Computed properties of Lu2NBi (P4/nmm)

Lu2NBi was derived from La2NBi (P4/nmm) by replacing La by Lu.

Our DFT code relaxed the cell in PBEsol, with our DFT code's soft PAW datasets, plane waves to 420 eV, Gaussian smearing of 0.1 eV. A copy was also relaxed with the machine-learned potential SevenNet-l3i5 and r2SCAN (VASP).

Computing times, on virtual CPUs of a shared AMD EPYC server
Method | k-points | One run
PBEsol (our DFT code) | 8×8×4 | 48 s on 1 CPU
r2SCAN (VASP) | 8×8×4 | not given
MS0 (VASP) | 8×8×4 | not given
sX-LDA (VASP) | 4×4×2 | not given
HSE06 (our DFT code) | 8×8×4 | 98 s on 8 CPUs
SevenNet-l3i5 | n/a | under 1 s on 1 CPU
One run is the wall time to compute the 8-atom cell from scratch, at fixed geometry with those k-points, plus any analysis of its bands, orbitals and charges, which differs between methods.

Tetragonal, P4/nmm (No. 129, origin choice 1), with a = 4.402 Å, c = 8.756 Å
N 2c (1/2, 0, 0.073)
Lu 2a (0, 0, 0), 2c (1/2, 0, 0.317)
Bi 2c (0, 1/2, 0.317)

Formation energy (eV/atom): PBEsol gives −1.301, SevenNet-l3i5 gives −1.301, r2SCAN gives −1.455
Volume per atom (Å³): PBEsol gives 21.21, SevenNet-l3i5 gives 21.86, r2SCAN gives 21.91
Bulk modulus (GPa): PBEsol gives 82
Shear modulus (GPa): PBEsol gives 25
Highest TO phonon at Γ (cm⁻¹): PBEsol gives 522, SevenNet-l3i5 gives 487

It has no band gap in PBEsol. It has none in HSE06 either.

At 0 K, PBEsol finds no imaginary vibration at the zone centre, though SevenNet-l3i5 finds it unstable against strain.